Relaxed structures: Mg2Zn3Se4Te

Films of Mg2Zn3Se4Te with (11-20) faces were cut to different thicknesses. Each has the bulk's composition, and bare surfaces. Indices refer to the conventional cell of the ordered crystal (R3m). The in-plane lattice was held at the bulk's, and all atoms relaxed.

Mg2Zn3Se4Te (R3m), relaxed in SOGGA (VASP):
{"group": "R3m", "cell": {"a": 4.1, "c": 51.12}, "sites": [["Mg", "3a", 0, 0, 0.1935], ["Mg", "3a", 0, 0, 0.6056], ["Se", "3a", 0, 0, 0.1433], ["Se", "3a", 0, 0, 0.3522], ["Se", "3a", 0, 0, 0.7477], ["Se", "3a", 0, 0, 0.9567], ["Te", "3a", 0, 0, 0.5516], ["Zn", "3a", 0, 0, 0.0043], ["Zn", "3a", 0, 0, 0.3998], ["Zn", "3a", 0, 0, 0.7952]]}

The (11-20) surface of Mg2Zn3Se4Te (R3m), 4.1 Å film, relaxed in HSE06 (our DFT code):
20
Lattice="17.3326 -0.0109 0 -0.9922 7.1302 0 0 0 15.0567" pbc="T T F"
Se 14.464 3.548 6.223
Te 10.81 6.776 6.155
Se 4.197 1.543 6.494
Se 7.288 4.032 6.493
Se 0.107 6.209 6.504
Zn 16.599 4.046 7.16
Zn 6.402 1.948 7.305
Mg 9.586 4.611 7.296
Zn 2.325 6.588 7.296
Mg 13.018 5.205 7.481
Mg 13.514 1.64 7.576
Mg 10.082 1.046 7.761
Zn 2.822 3.023 7.76
Zn 5.906 5.513 7.752
Zn 17.095 0.481 7.896
Se 7.784 0.467 8.564
Se 0.603 2.644 8.553
Se 3.7 5.108 8.563
Se 13.968 7.113 8.834
Te 11.306 3.211 8.901

The (11-20) surface of Mg2Zn3Se4Te (R3m), 4.1 Å film, relaxed in PBEsol (our DFT code):
20
Lattice="17.2308 -0.0001 0 -0.9819 7.0566 0 0 0 15.0567" pbc="T T F"
Te 10.761 6.727 6.137
Se 14.408 3.523 6.2
Se 4.168 1.522 6.492
Se 7.232 3.978 6.488
Se 0.115 6.143 6.503
Zn 16.51 4.01 7.168
Zn 6.351 1.916 7.317
Mg 9.512 4.604 7.336
Zn 2.312 6.517 7.306
Mg 12.956 5.164 7.477
Mg 13.447 1.636 7.579
Mg 10.003 1.075 7.721
Zn 5.86 5.444 7.74
Zn 2.803 2.988 7.75
Zn 17.001 0.482 7.889
Se 7.723 0.45 8.568
Se 0.606 2.615 8.553
Se 3.677 5.05 8.565
Te 11.252 3.198 8.919
Se 13.917 7.052 8.856

The (11-20) surface of Mg2Zn3Se4Te (R3m), 4.1 Å film, relaxed in r2SCAN (our DFT code):
20
Lattice="17.2709 -0.0101 0 -0.9883 7.1024 0 0 0 15.0567" pbc="T T F"
Te 10.773 6.764 6.148
Se 14.432 3.535 6.22
Se 4.179 1.528 6.503
Se 7.253 4.005 6.503
Se 0.112 6.18 6.513
Zn 16.546 4.029 7.165
Zn 6.368 1.933 7.314
Mg 9.539 4.618 7.312
Zn 2.315 6.559 7.305
Mg 12.979 5.186 7.478
Mg 13.473 1.635 7.579
Mg 10.034 1.067 7.745
Zn 5.873 5.484 7.743
Zn 2.809 3.008 7.751
Zn 17.04 0.478 7.892
Se 0.606 2.629 8.543
Se 7.747 0.454 8.554
Se 3.685 5.079 8.554
Se 13.937 7.086 8.836
Te 11.267 3.213 8.909

The (11-20) surface of Mg2Zn3Se4Te (R3m), 4.1 Å film, relaxed in SOGGA (VASP):
20
Lattice="17.2042 0.0039 0 -0.9788 7.0339 0 0 0 15.0567" pbc="T T F"
Te 10.748 6.726 6.125
Se 14.38 3.517 6.191
Se 4.17 1.507 6.492
Se 7.239 3.944 6.485
Se 0.114 6.125 6.501
Zn 16.477 4.001 7.167
Zn 6.347 1.892 7.33
Zn 2.308 6.486 7.311
Mg 9.491 4.628 7.363
Mg 12.931 5.156 7.473
Mg 13.421 1.639 7.584
Mg 9.981 1.111 7.694
Zn 2.797 2.969 7.745
Zn 5.858 5.409 7.726
Zn 16.966 0.484 7.89
Se 7.729 0.427 8.572
Se 0.603 2.608 8.555
Se 3.68 5.024 8.565
Te 11.238 3.209 8.931
Se 13.891 7.034 8.866

The (11-20) surface of Mg2Zn3Se4Te (R3m), 6.2 Å film, relaxed in HSE06 (our DFT code):
30
Lattice="17.3326 -0.0109 0 -0.9922 7.1302 0 0 0 17.1133" pbc="T T F"
Te 11.212 0.395 6.039
Se 14.567 3.294 6.333
Se 6.925 4.465 6.427
Se 4.052 1.692 6.452
Se 0.12 6.075 6.452
Mg 9.361 5.032 6.647
Mg 13.804 0.935 6.743
Zn 6.331 2.207 6.982
Zn -0.516 3.811 6.952
Zn 2.402 6.578 6.988
Se 7.613 0.828 8.557
Mg 10.226 1.159 8.557
Se 0.695 2.415 8.557
Zn 3.179 2.689 8.557
Te 10.892 3.829 8.557
Mg 13.669 4.233 8.557
Se 3.641 5.178 8.557
Zn 6.137 5.462 8.557
Se 14.063 6.784 8.557
Zn -0.769 7.052 8.557
Zn 6.331 2.207 10.131
Zn 2.402 6.578 10.126
Zn -0.516 3.811 10.161
Mg 13.804 0.935 10.37
Mg 9.361 5.032 10.466
Se 4.052 1.692 10.661
Se 6.925 4.465 10.686
Se 0.12 6.075 10.662
Se 14.567 3.294 10.78
Te 11.212 0.395 11.075

The (11-20) surface of Mg2Zn3Se4Te (R3m), 6.2 Å film, relaxed in PBEsol (our DFT code):
30
Lattice="17.2308 -0.0001 0 -0.9819 7.0566 0 0 0 17.1133" pbc="T T F"
Te 11.132 0.413 6.026
Se 14.51 3.291 6.315
Se 6.849 4.418 6.436
Se 4.017 1.676 6.464
Se 0.126 6.017 6.463
Mg 9.291 4.981 6.669
Mg 13.722 0.94 6.755
Zn 6.267 2.188 7.038
Zn -0.506 3.779 7.004
Zn 2.378 6.518 7.045
Se 7.561 0.803 8.557
Mg 10.176 1.136 8.557
Se 0.714 2.378 8.557
Zn 3.174 2.654 8.557
Te 10.862 3.798 8.557
Mg 13.638 4.193 8.557
Se 3.631 5.111 8.557
Zn 6.103 5.395 8.557
Se 14.022 6.734 8.557
Zn -0.735 6.971 8.557
Zn 6.267 2.188 10.075
Zn -0.506 3.779 10.11
Zn 2.378 6.518 10.068
Mg 13.722 0.94 10.358
Mg 9.291 4.981 10.444
Se 4.017 1.676 10.65
Se 0.126 6.017 10.65
Se 6.849 4.418 10.677
Se 14.51 3.291 10.799
Te 11.132 0.413 11.087

The (11-20) surface of Mg2Zn3Se4Te (R3m), 6.2 Å film, relaxed in r2SCAN (our DFT code):
30
Lattice="17.2709 -0.0101 0 -0.9883 7.1024 0 0 0 17.1133" pbc="T T F"
Te 11.171 0.394 6.029
Se 14.532 3.291 6.334
Se 6.884 4.438 6.436
Se 4.034 1.68 6.462
Se 0.124 6.054 6.463
Mg 9.321 5.005 6.639
Mg 13.766 0.933 6.733
Zn 6.292 2.199 7.014
Zn -0.512 3.808 6.982
Zn 2.387 6.558 7.021
Se 7.578 0.812 8.557
Mg 10.189 1.15 8.557
Se 0.701 2.404 8.557
Zn 3.171 2.675 8.557
Te 10.856 3.819 8.557
Mg 13.632 4.225 8.557
Se 3.628 5.149 8.557
Zn 6.11 5.431 8.557
Se 14.027 6.769 8.557
Zn -0.757 7.027 8.557
Zn 6.292 2.199 10.099
Zn -0.512 3.808 10.131
Zn 2.387 6.558 10.092
Mg 13.766 0.933 10.38
Mg 9.321 5.005 10.474
Se 4.034 1.68 10.651
Se 6.884 4.438 10.677
Se 0.124 6.054 10.651
Se 14.532 3.291 10.779
Te 11.171 0.394 11.084

The (11-20) surface of Mg2Zn3Se4Te (R3m), 6.2 Å film, relaxed in SOGGA (VASP):
30
Lattice="17.2042 0.0039 0 -0.9788 7.0339 0 0 0 17.1133" pbc="T T F"
Te 11.106 0.415 6.02
Se 14.489 3.294 6.31
Se 6.836 4.403 6.435
Se 4.01 1.672 6.464
Se 0.125 6 6.463
Mg 9.274 4.965 6.688
Mg 13.688 0.953 6.771
Zn -0.505 3.768 7.016
Zn 6.255 2.178 7.052
Zn 2.371 6.498 7.06
Se 7.556 0.795 8.557
Mg 10.167 1.122 8.557
Se 0.72 2.367 8.557
Zn 3.177 2.642 8.557
Te 10.863 3.782 8.557
Mg 13.635 4.186 8.557
Se 3.632 5.091 8.557
Zn 6.1 5.371 8.557
Se 14.006 6.725 8.557
Zn -0.727 6.945 8.557
Zn 6.255 2.178 10.061
Zn -0.505 3.768 10.097
Zn 2.371 6.498 10.054
Mg 13.688 0.953 10.342
Mg 9.274 4.965 10.425
Se 4.01 1.672 10.65
Se 0.125 6 10.65
Se 6.836 4.403 10.678
Se 14.489 3.294 10.804
Te 11.106 0.415 11.094

The (11-20) surface of Mg2Zn3Se4Te (R3m), 8.2 Å film, relaxed in HSE06 (our DFT code):
40
Lattice="17.3326 -0.0109 0 -0.9922 7.1302 0 0 0 19.17" pbc="T T F"
Te 11.223 0.38 5.854
Se 14.584 3.296 6.279
Se 6.902 4.459 6.418
Se 4.033 1.688 6.455
Se 0.143 6.063 6.46
Mg 9.32 5.098 6.695
Mg 13.729 0.992 6.819
Zn 16.786 3.821 7.049
Zn 6.273 2.238 7.102
Zn 2.382 6.608 7.127
Mg 10.126 1.232 8.245
Mg 13.605 4.299 8.392
Zn -0.812 7.117 8.445
Zn 3.118 2.751 8.455
Zn 6.091 5.522 8.456
Se 7.573 0.86 8.612
Se 0.654 2.451 8.636
Te 10.845 3.858 8.568
Se 14.045 6.825 8.573
Se 3.623 5.207 8.654
Se 4.119 1.642 10.516
Se 0.157 6.016 10.534
Te 11.341 0.293 10.602
Se 14.541 3.26 10.597
Se 7.077 4.425 10.558
Zn 6.587 1.957 10.714
Zn -0.316 3.552 10.725
Zn 2.622 6.316 10.715
Mg 14.101 0.734 10.778
Mg 9.63 4.797 10.925
Zn 2.878 3.042 12.043
Zn 17.282 0.256 12.12
Zn 5.777 5.803 12.068
Mg 13.232 4.557 12.351
Mg 9.817 1.533 12.475
Se 0.639 2.498 12.71
Se 3.537 5.253 12.715
Se 7.398 0.894 12.752
Se 14.088 6.861 12.891
Te 10.726 3.945 13.316

The (11-20) surface of Mg2Zn3Se4Te (R3m), 8.2 Å film, relaxed in PBEsol (our DFT code):
40
Lattice="17.2308 -0.0001 0 -0.9819 7.0566 0 0 0 19.17" pbc="T T F"
Te 11.145 0.386 5.839
Se 14.529 3.29 6.258
Se 6.826 4.408 6.443
Se 3.997 1.671 6.483
Se 0.15 6.005 6.488
Mg 9.247 5.052 6.747
Mg 13.631 1.009 6.858
Zn 16.69 3.798 7.099
Zn 6.207 2.216 7.166
Zn 2.358 6.548 7.19
Mg 10.061 1.219 8.231
Mg 13.563 4.272 8.382
Zn 3.107 2.716 8.477
Zn 6.05 5.454 8.476
Zn -0.779 7.04 8.468
Se 7.516 0.838 8.631
Se 0.667 2.422 8.648
Te 10.809 3.824 8.595
Se 14.002 6.784 8.588
Se 3.607 5.143 8.67
Se 4.098 1.615 10.5
Se 7.025 4.366 10.539
Se 0.176 5.951 10.522
Te 11.3 0.296 10.575
Se 14.493 3.255 10.582
Zn 6.541 1.925 10.694
Zn -0.288 3.512 10.702
Zn 2.616 6.244 10.693
Mg 14.054 0.744 10.788
Mg 9.57 4.747 10.939
Zn 2.849 3.019 11.98
Zn 5.717 5.744 12.004
Zn 17.181 0.27 12.071
Mg 13.14 4.538 12.312
Mg 9.738 1.523 12.423
Se 7.317 0.88 12.727
Se 0.641 2.476 12.682
Se 3.506 5.199 12.687
Se 14.038 6.818 12.912
Te 10.654 3.914 13.331

The (11-20) surface of Mg2Zn3Se4Te (R3m), 8.2 Å film, relaxed in r2SCAN (our DFT code):
40
Lattice="17.2709 -0.0101 0 -0.9883 7.1024 0 0 0 19.17" pbc="T T F"
Te 11.18 0.381 5.845
Se 14.552 3.292 6.281
Se 6.855 4.435 6.435
Se 4.012 1.678 6.475
Se 0.147 6.042 6.481
Mg 9.276 5.072 6.682
Mg 13.693 0.987 6.804
Zn 6.232 2.231 7.135
Zn 16.731 3.817 7.075
Zn 2.367 6.589 7.162
Mg 10.089 1.223 8.246
Mg 13.569 4.286 8.395
Zn 3.109 2.736 8.469
Zn 6.064 5.493 8.47
Zn -0.799 7.089 8.459
Se 7.537 0.848 8.615
Se 0.657 2.441 8.639
Te 10.807 3.849 8.56
Se 14.009 6.808 8.571
Se 3.609 5.181 8.658
Se 4.103 1.63 10.512
Se 0.163 5.993 10.531
Te 11.301 0.298 10.61
Se 14.503 3.257 10.599
Se 7.043 4.4 10.555
Zn 6.558 1.942 10.7
Zn -0.305 3.538 10.711
Zn 2.615 6.287 10.701
Mg 14.063 0.735 10.775
Mg 9.595 4.774 10.924
Zn 2.861 3.038 12.008
Zn 5.738 5.782 12.035
Zn 17.225 0.265 12.095
Mg 13.199 4.538 12.366
Mg 9.77 1.521 12.488
Se 7.349 0.884 12.735
Se 0.641 2.491 12.689
Se 3.518 5.23 12.695
Se 14.058 6.843 12.889
Te 10.686 3.933 13.325

The (11-20) surface of Mg2Zn3Se4Te (R3m), 8.2 Å film, relaxed in SOGGA (VASP):
40
Lattice="17.2042 0.0039 0 -0.9788 7.0339 0 0 0 19.17" pbc="T T F"
Te 11.124 0.377 5.834
Se 14.508 3.287 6.255
Se 6.817 4.396 6.444
Se 3.991 1.668 6.483
Se 0.153 5.986 6.489
Mg 9.232 5.036 6.788
Mg 13.582 1.03 6.902
Zn 16.658 3.795 7.121
Zn 6.191 2.218 7.187
Zn 2.35 6.534 7.214
Mg 10.041 1.206 8.222
Mg 13.555 4.271 8.377
Zn 3.105 2.704 8.478
Zn 6.044 5.431 8.478
Zn -0.768 7.014 8.469
Se 7.503 0.832 8.639
Te 10.81 3.799 8.617
Se 13.99 6.775 8.597
Se 0.67 2.412 8.655
Se 3.606 5.124 8.678
Se 4.096 1.607 10.492
Se 7.014 4.349 10.531
Se 0.181 5.929 10.515
Te 11.299 0.282 10.553
Se 14.479 3.258 10.573
Zn 6.534 1.914 10.692
Zn -0.279 3.497 10.701
Zn 2.615 6.221 10.692
Mg 14.044 0.754 10.793
Mg 9.552 4.723 10.948
Zn 17.148 0.278 12.049
Zn 2.84 3.017 11.956
Zn 5.702 5.735 11.983
Mg 13.093 4.547 12.268
Mg 9.721 1.52 12.382
Se 7.307 0.879 12.726
Se 0.642 2.469 12.681
Se 3.501 5.185 12.687
Se 14.018 6.804 12.915
Te 10.635 3.894 13.336
